Relaxed structures: MgNiF4

Films of MgNiF4 with (100) faces were cut to different thicknesses. Each has the bulk's composition, and bare surfaces. Indices refer to the conventional cell of the ordered crystal (Cmmm). On the tetragonal axes of the simpler crystal in which Mg and Ni aren't told apart, (100) is of the type {110}. The in-plane lattice was held at the bulk's, and all atoms relaxed.

MgNiF4 (Cmmm), spin-polarized, relaxed in PBE (Quantum ESPRESSO):
{"group": "Cmmm", "cell": {"a": 6.631, "b": 6.68, "c": 3.109}, "sites": [["F", "4g", 0.1942, 0.5, 0], ["F", "4j", 0, 0.1973, 0.5], ["Mg", "2c", 0, 0.5, 0.5], ["Ni", "2a", 0, 0, 0]]}

The (100) surface of MgNiF4 (Cmmm), 6.6 Å film, spin-polarized, relaxed in PBE (Quantum ESPRESSO):
12
Lattice="3.1083 0 0 0 6.6816 0 0 0 18.8803" pbc="T T F"
F 0 0 6.438
Mg 1.554 0 7.546
F 1.554 2.079 7.73
F 1.554 4.602 7.73
Ni 0 3.341 7.941
F 0 0 8.987
F 0 3.341 9.893
Ni 0 0 10.939
F 1.554 1.262 11.15
F 1.554 5.42 11.15
Mg 1.554 3.341 11.334
F 0 3.341 12.442

The (100) surface of MgNiF4 (Cmmm), 9.9 Å film, spin-polarized, relaxed in PBE (Quantum ESPRESSO):
18
Lattice="3.1083 0 0 0 6.6816 0 0 0 22.191" pbc="T T F"
F 0 0 6.527
Mg 1.554 0 7.653
F 1.554 2.09 7.687
F 1.554 4.591 7.687
Ni 0 3.341 7.836
F 0 0 9.075
F 0 3.341 9.809
Ni 0 0 11.096
F 1.554 1.341 11.096
Mg 1.554 3.341 11.096
F 1.554 5.34 11.096
F 0 3.341 12.382
F 0 0 13.116
Ni 0 3.341 14.355
Mg 1.554 0 14.538
F 1.554 2.09 14.504
F 1.554 4.591 14.504
F 0 0 15.664

The (100) surface of MgNiF4 (Cmmm), 13.2 Å film, spin-polarized, relaxed in PBE (Quantum ESPRESSO):
24
Lattice="3.1083 0 0 0 6.6816 0 0 0 25.5017" pbc="T T F"
F 0 0 6.48
Mg 1.554 0 7.602
F 1.554 2.088 7.7
F 1.554 4.593 7.7
Ni 0 3.341 7.874
F 0 0 9.025
F 0 3.341 9.845
Ni 0 0 11.021
F 1.554 1.328 11.073
F 1.554 5.354 11.073
Mg 1.554 3.341 11.166
F 0 3.341 12.426
F 0 0 13.076
Mg 1.554 0 14.336
F 1.554 2.013 14.429
F 1.554 4.669 14.429
Ni 0 3.341 14.48
F 0 0 15.657
F 0 3.341 16.476
Ni 0 0 17.628
F 1.554 1.252 17.802
F 1.554 5.429 17.802
Mg 1.554 3.341 17.9
F 0 3.341 19.022
